Tetragonal BeAg2PbO4 from first principles

BeAg2PbO4 was built from BeAg2GeO4 (I-4) by replacing Ge by Pb.

We optimised the atoms and lattice with plane-wave r2SCAN in our DFT code, keeping the symmetry. For comparison we relaxed it with PBEsol (our DFT code) and the machine-learned potential MACE-MPA-0.

Computing times, on virtual CPUs of a shared AMD EPYC server
Method | k-points | One run
r2SCAN (our DFT code) | 11×11×11 | 3.2 min on 1 CPU
r2SCAN (VASP) | 11×11×11 | not given
PBEsol (our DFT code) | 11×11×11 | 2 min on 1 CPU
rSCAN (VASP) | 11×11×11 | not given
v2-sregTM (VASP) | 11×11×11 | not given
HSE06 (our DFT code) | 10×10×10 | 62 s on 12 CPUs
MACE-MPA-0 | n/a | 1.1 s on 1 CPU
One run is the wall time to compute the 8-atom cell from scratch, at fixed geometry with those k-points, plus any analysis of its bands, orbitals and charges, which differs between methods.

The density of states is a broadened average over interpolated bands, and can be 20% or more from the value at the Fermi level itself.

data_BeAg2PbO4
_symmetry_space_group_name_H-M 'I-4'
_symmetry_Int_Tables_number 82
_cell_length_a 5.126
_cell_length_b 5.126
_cell_length_c 8.206
_cell_angle_alpha 90
_cell_angle_beta 90
_cell_angle_gamma 90
loop_
_atom_site_label
_atom_site_fract_x
_atom_site_fract_y
_atom_site_fract_z
Be1 0 0 0.5
O1 0.1718 0.211 0.3935
Pb1 0 0.5 0.25
Ag1 0 0 0
Ag2 0.5 0 0.25

At 0 K, MACE-MPA-0 finds no imaginary vibration in a supercell of 64 atoms.

Method | Formation energy (eV/atom) | Volume per atom (Å³) | Bulk modulus (GPa) | Density of states at E_F (states/eV per atom)
r2SCAN | −1.026 | 13.48 | n/a | 0.41
PBEsol | −0.903 | 13.31 | n/a | 0.38
MACE-MPA-0 | −1.057 | 14.11 | 84 | n/a

It has no band gap in r2SCAN, and the states at the Fermi level are mainly Ag d and O p.